Relaxed structures: Co3Ni2

Films of Co3Ni2 with (10-11) faces were cut to different thicknesses. Each has the bulk's composition, and bare surfaces. Indices refer to the conventional cell of the ordered crystal (R-3m). On the cubic axes of the simpler crystal in which Co and Ni aren't told apart, (10-11) is of the type {733}. The in-plane lattice was held at the bulk's, and all atoms relaxed.

Co3Ni2 (R-3m), spin-polarized, relaxed in PBEsol:
{"group": "R-3m", "cell": {"a": 2.447, "c": 30.065}, "sites": [["Co", "3a", 0, 0, 0], ["Co", "6c", 0, 0, 0.3997], ["Ni", "6c", 0, 0, 0.2004]]}

The (10-11) surface of Co3Ni2 (R-3m), 4.2 Å film, spin-polarized, relaxed in PBEsol:
10
Lattice="10.1222 0 0 -0.2958 2.4292 0 0 0 16.8037" pbc="T T F"
Co 7.785 2.181 6.673
Ni 3.878 0.472 7.1
Co 9.825 1.196 7.4
Ni 5.684 1.925 7.65
Co 1.793 0.218 8.127
Co 7.738 0.942 8.677
Ni 3.551 1.665 9.154
Co 9.532 2.393 9.404
Ni 5.652 0.688 9.704
Co 1.449 1.409 10.13

The (10-11) surface of Co3Ni2 (R-3m), 4.2 Å film, spin-polarized, relaxed in r2SCAN:
10
Lattice="10.2216 0.0032 0 -0.2979 2.4467 0 0 0 16.8037" pbc="T T F"
Co 7.845 2.197 6.673
Ni 3.913 0.477 7.051
Co 9.902 1.206 7.398
Ni 5.716 1.937 7.691
Co 1.817 0.221 8.104
Co 7.808 0.951 8.7
Ni 3.611 1.681 9.113
Co 9.646 2.416 9.406
Ni 5.711 0.695 9.753
Co 1.482 1.422 10.131

The (10-11) surface of Co3Ni2 (R-3m), 6.3 Å film, spin-polarized, relaxed in PBEsol:
15
Lattice="10.1222 0 0 -0.2958 2.4292 0 0 0 18.9175" pbc="T T F"
Co 7.763 2.178 6.626
Ni 3.887 0.473 7.041
Co 9.81 1.195 7.391
Ni 5.674 1.923 7.723
Co 1.783 0.217 8.129
Co 7.752 0.944 8.638
Ni 3.553 1.665 9.066
Co 9.531 2.393 9.459
Ni 5.682 0.692 9.852
Co 1.482 1.413 10.279
Co 7.451 2.14 10.788
Ni 3.561 0.434 11.194
Co 9.547 1.163 11.526
Ni 5.347 1.884 11.877
Co 1.472 0.179 12.292

The (10-11) surface of Co3Ni2 (R-3m), 6.3 Å film, spin-polarized, relaxed in r2SCAN:
15
Lattice="10.2216 0.0032 0 -0.2979 2.4467 0 0 0 18.9175" pbc="T T F"
Co 7.836 2.196 6.596
Ni 3.919 0.477 7.069
Co 9.9 1.206 7.363
Ni 5.716 1.938 7.699
Co 1.787 0.218 8.122
Co 7.817 0.952 8.622
Ni 3.589 1.679 9.087
Co 9.625 2.414 9.459
Ni 5.737 0.699 9.83
Co 1.509 1.425 10.296
Co 7.539 2.16 10.795
Ni 3.61 0.44 11.218
Co 9.648 1.175 11.555
Ni 5.408 1.9 11.848
Co 1.49 0.181 12.321

The (10-11) surface of Co3Ni2 (R-3m), 8.5 Å film, spin-polarized, relaxed in PBEsol:
20
Lattice="10.1222 0 0 -0.2958 2.4292 0 0 0 21.0313" pbc="T T F"
Co 7.766 2.178 6.612
Ni 3.882 0.473 7.03
Co 9.812 1.195 7.4
Ni 5.668 1.923 7.727
Co 1.784 0.217 8.144
Co 7.739 0.942 8.614
Ni 3.561 1.666 9.059
Co 9.52 2.392 9.449
Ni 5.677 0.691 9.875
Co 1.476 1.412 10.258
Co 7.463 2.141 10.774
Ni 3.557 0.433 11.156
Co 9.541 1.162 11.582
Ni 5.378 1.887 11.973
Co 1.496 0.182 12.418
Co 7.451 0.907 12.887
Ni 3.271 1.631 13.304
Co 9.249 2.359 13.631
Ni 5.353 0.652 14.002
Co 1.173 1.375 14.419
